Relaxed structures: BaSrZr2O6

The amount of F in BaSrZr2O6 was varied, by putting it in place of one O atom (site 3 of 3) in cells of 20 and 10 atoms. In each cell the atoms and the lattice relaxed.

BaSrZr2O6 (Imm2), relaxed in r2SCAN (VASP):
{"group": "Imm2", "cell": {"a": 5.893, "b": 8.291, "c": 5.906}, "sites": [["Ba", "2b", 0, 0.5, 0.0033], ["O", "2a", 0, 0, 0.5751], ["O", "2b", 0, 0.5, 0.4558], ["O", "8e", 0.2423, 0.2181, 0.2455], ["Sr", "2a", 0, 0, 0.014], ["Zr", "4d", 0, 0.2497, 0.505]]}

F substituting for O (site 3 of 3) in BaSrZr2O6 (Imm2), 8.33% F, relaxed in r2SCAN (VASP):
20
Lattice="0 -5.9121 0 0 0 5.8976 -8.359 0 0" pbc="T T T"
Ba -4.179 0 0.007
F 0 -2.956 0.288
O -6.027 -4.389 1.479
O -2.332 -4.389 1.479
O -6.027 -1.523 1.479
O -2.332 -1.523 1.479
O 0 0 2.512
Sr -4.179 -2.956 2.83
Zr -6.287 0 2.932
Zr -2.072 0 2.932
Ba 0 -2.956 2.964
O -4.179 0 3.215
O -6.583 -4.456 4.459
O -1.776 -4.456 4.459
O -6.583 -1.456 4.459
O -1.776 -1.456 4.459
O -4.179 -2.956 5.442
Sr 0 0 5.815
Zr -6.167 -2.956 5.855
Zr -2.192 -2.956 5.855

F substituting for O (site 3 of 3) in BaSrZr2O6 (Imm2), 8.33% F, relaxed in PBEsol (VASP):
20
Lattice="0 -5.8769 0 0 0 5.8657 -8.3046 0 0" pbc="T T T"
Ba -4.152 0 0.013
F 0 -2.938 0.315
O -5.966 -4.363 1.472
O -2.339 -4.363 1.472
O -5.966 -1.514 1.472
O -2.339 -1.514 1.472
O 0 0 2.473
Sr -4.152 -2.938 2.805
Zr -6.246 0 2.917
Zr -2.059 0 2.917
Ba 0 -2.938 2.956
O -4.152 0 3.222
O -6.562 -4.43 4.436
O -1.743 -4.43 4.436
O -6.562 -1.447 4.436
O -1.743 -1.447 4.436
O -4.152 -2.938 5.384
Zr -6.127 -2.938 5.823
Zr -2.177 -2.938 5.823
Sr 0 0 5.774

F substituting for O (site 3 of 3) in BaSrZr2O6 (Imm2), 8.33% F, relaxed in LDA (SIESTA):
20
Lattice="0 -5.8216 0 0 0 5.8264 -8.2318 0 0" pbc="T T T"
Ba -4.116 0 0.012
F 0 -2.911 0.308
O -5.913 -4.318 1.467
O -2.318 -4.318 1.467
O -5.913 -1.504 1.467
O -2.318 -1.504 1.467
O 0 0 2.445
Sr -4.116 -2.911 2.785
Ba 0 -2.911 2.92
Zr -6.192 0 2.899
Zr -2.04 0 2.899
O -4.116 0 3.193
O -6.513 -4.394 4.412
O -1.719 -4.394 4.412
O -6.513 -1.428 4.412
O -1.719 -1.428 4.412
O -4.116 -2.911 5.337
Sr 0 0 5.74
Zr -6.079 -2.911 5.783
Zr -2.153 -2.911 5.783

F substituting for O (site 3 of 3) in BaSrZr2O6 (Imm2), 16.7% F, relaxed in r2SCAN (VASP):
10
Lattice="4.232 -2.9608 2.9487 -4.232 2.9608 2.9487 -4.232 -2.9608 2.9487" pbc="T T T"
O 0 0 2.486
Zr -1.997 0 2.905
Ba 0 -2.961 2.986
F -4.232 0 3.245
O -1.814 -1.444 4.452
O 1.814 -1.444 4.452
Sr 0 0 5.76
Zr -2.235 -2.961 5.854
O -6.046 -1.517 7.401
O -2.418 -1.517 7.401

F substituting for O (site 3 of 3) in BaSrZr2O6 (Imm2), 16.7% F, relaxed in PBEsol (VASP):
10
Lattice="4.2035 -2.9435 2.9321 -4.2035 2.9435 2.9321 -4.2035 -2.9435 2.9321" pbc="T T T"
O 0 0 2.453
Zr -1.985 0 2.889
Ba 0 -2.943 2.978
F -4.204 0 3.248
O -1.784 -1.435 4.427
O 1.784 -1.435 4.427
Sr 0 0 5.718
Zr -2.219 -2.943 5.821
O -5.988 -1.508 7.359
O -2.419 -1.508 7.359

F substituting for O (site 3 of 3) in BaSrZr2O6 (Imm2), 16.7% F, relaxed in LDA (SIESTA):
10
Lattice="4.1599 -2.9171 2.9113 -4.1599 2.9171 2.9113 -4.1599 -2.9171 2.9113" pbc="T T T"
O 0 0 2.426
Ba 0 -2.917 2.94
Zr -1.971 0 2.869
F -4.16 0 3.218
O -1.762 -1.417 4.402
O 1.762 -1.417 4.402
Sr 0 0 5.683
Zr -2.189 -2.917 5.781
O -5.922 -1.5 7.313
O -2.398 -1.5 7.313
